Relaxed structures: SnO

The amount of Sb in SnO was varied, by putting it in place of one Sn atom in cells of 32, 16 and 8 atoms. In each cell the atoms and the lattice relaxed.

Sb substituting for Sn in SnO (P4/nmm), 6.25% Sb, relaxed in r2SCAN+D3(BJ) (VASP):
{"group": "I4mm", "cell": {"a": 10.717, "c": 9.363}, "sites": [["O", "8c", 0.1216, 0.1216, 0.1232], ["O", "8c", 0.1246, 0.1246, 0.6228], ["O", "16e", 0.1257, 0.3742, 0.1259], ["Sb", "2a", 0, 0, 0.015], ["Sn", "2a", 0, 0, 0.4973], ["Sn", "4b", 0, 0.5, 0.0012], ["Sn", "8c", 0.2485, 0.2485, 0.4985], ["Sn", "8d", 0, 0.2487, 0.7484], ["Sn", "8d", 0, 0.2535, 0.2517]]}

Sb substituting for Sn in SnO (P4/nmm), 6.25% Sb, relaxed in PBE+D3(BJ) (VASP):
{"group": "I4mm", "cell": {"a": 10.822, "c": 9.346}, "sites": [["O", "8c", 0.1216, 0.1216, 0.1227], ["O", "8c", 0.1246, 0.1246, 0.6233], ["O", "16e", 0.1257, 0.3743, 0.1258], ["Sb", "2a", 0, 0, 0.0134], ["Sn", "2a", 0, 0, 0.4963], ["Sn", "4b", 0, 0.5, 0.4998], ["Sn", "8c", 0.2484, 0.2484, 0.4971], ["Sn", "8d", 0, 0.2488, 0.7502], ["Sn", "8d", 0, 0.2534, 0.2528]]}

Sb substituting for Sn in SnO (P4/nmm), 12.5% Sb, relaxed in r2SCAN+D3(BJ) (VASP):
{"group": "I4mm", "cell": {"a": 7.553, "c": 9.279}, "sites": [["O", "8d", 0, 0.2426, 0.2523], ["O", "8d", 0, 0.253, 0.7497], ["Sb", "2a", 0, 0, 0.3646], ["Sn", "2a", 0, 0, 0.8783], ["Sn", "4b", 0, 0.5, 0.381], ["Sn", "8c", 0.2477, 0.2477, 0.6218]]}

Sb substituting for Sn in SnO (P4/nmm), 12.5% Sb, relaxed in PBE+D3(BJ) (VASP):
{"group": "I4mm", "cell": {"a": 7.628, "c": 9.276}, "sites": [["O", "8d", 0, 0.2426, 0.2526], ["O", "8d", 0, 0.2531, 0.7495], ["Sb", "2a", 0, 0, 0.3655], ["Sn", "2a", 0, 0, 0.8795], ["Sn", "4b", 0, 0.5, 0.3823], ["Sn", "8c", 0.2477, 0.2477, 0.6205]]}

Sb substituting for Sn in SnO (P4/nmm), 25% Sb, relaxed in r2SCAN+D3(BJ) (VASP):
{"group": "I4mm", "cell": {"a": 5.314, "c": 9.169}, "sites": [["O", "8c", 0.2458, 0.2458, 0.2518], ["Sb", "2a", 0, 0, 0.3752], ["Sn", "2a", 0, 0, 0.8829], ["Sn", "4b", 0, 0.5, 0.1174]]}

Sb substituting for Sn in SnO (P4/nmm), 25% Sb, relaxed in PBE+D3(BJ) (VASP):
{"group": "I4mm", "cell": {"a": 5.368, "c": 9.177}, "sites": [["O", "8c", 0.2459, 0.2459, 0.252], ["Sb", "2a", 0, 0, 0.3749], ["Sn", "2a", 0, 0, 0.885], ["Sn", "4b", 0, 0.5, 0.1161]]}

Sb substituting for Sn in SnO (P4/nmm), 25% Sb, relaxed in r2SCAN+rVV10 (VASP):
{"group": "I4mm", "cell": {"a": 5.317, "c": 9.172}, "sites": [["O", "8c", 0.2459, 0.2459, 0.2517], ["Sb", "2a", 0, 0, 0.3754], ["Sn", "2a", 0, 0, 0.8828], ["Sn", "4b", 0, 0.5, 0.1174]]}
